Orthorhombic TaVW6 from first principles

TaVW6 was modelled from TaNbW6 (Cmmm) by replacing Nb by V.

How was it computed?
Structure relaxed by r2SCAN in our DFT code. Relaxed separately: the hybrid HSE06 (our DFT code), PBEsol (our DFT code) and the machine-learned potential PET-OMat-S.

Computing times, on virtual CPUs of a shared Intel Xeon server
Method | k-points | One run
r2SCAN (our DFT code) | 7×7×9 | 2 min on 1 CPU
PBEsol (our DFT code) | 7×7×9 | 70 s on 1 CPU
TM (VASP) | 7×7×9 | not given
r2SCAN+rVV10 (VASP) | 7×7×9 | not given
HSE06 (our DFT code) | 6×6×7 | 80 s on 6 CPUs
PET-OMat-S | n/a | under 1 s on 1 CPU
PBEsol+DMFT (w2dynamics) | 8×6×6 | not given
One run is the wall time to compute the 8-atom cell from scratch, at fixed geometry with those k-points, plus any analysis of its bands, orbitals and charges, which differs between methods. DMFT's k-points and times are for primitive cells, which can have fewer atoms, and one run covers its bands and all the iterations of its loop.

HSE06 tends to make a metal's bands too wide and its moments too large, so a GGA is often nearer to measurement. The density of states is a broadened average over interpolated bands, and can be 20% or more from the value at the Fermi level itself.

Where are the atoms?
The crystal is orthorhombic (Cmmm). Its primitive cell in extended XYZ format, in Å:
8
Lattice="3.161 -4.471 0 3.161 4.471 0 0 0 4.4658" pbc="T T T"
V 3.161 0 0
Ta 0 0 0
W 1.581 2.236 0
W 1.581 -2.236 0
W 1.615 0 2.233
W 4.707 0 2.233
W 3.161 -2.232 2.233
W 3.161 2.232 2.233

What does the calculation predict?
Property | r2SCAN | HSE06 | PBEsol | PET-OMat-S
Formation energy (eV/atom) | −0.079 | −0.072 | −0.078 | −0.065
Volume per atom (Å³) | 15.78 | 15.70 | 15.55 | 16.05
Bulk modulus (GPa) | 289 | 300 | 293 | 268
Density of states at E_F (states/eV per atom) | 0.30 | 0.32 | 0.34 | n/a
Shear modulus (GPa) | 123 | 133 | 131 | 104
Debye temperature from elasticity (K) | 352 | 365 | 362 | 325
Highest phonon at Γ (cm⁻¹) | n/a | 290 | 280 | 276

It has no band gap in r2SCAN. It has none in HSE06 either. With 10×10×11 k-points in place of 7×7×9, r2SCAN gives a density of states at E_F of 0.38 states/eV per atom. Dynamical mean-field theory (PBEsol+DMFT in w2dynamics; U = 4.9 eV and J = 0.64 eV on V d) describes the paramagnet at 600 K. Such results depend on U and J. The paramagnet is a Fermi liquid. It has a mass enhancement of 1.0 and no large unscreened d moment.

What is known of its stability?
At 0 K, PBEsol finds no imaginary vibration at the zone centre.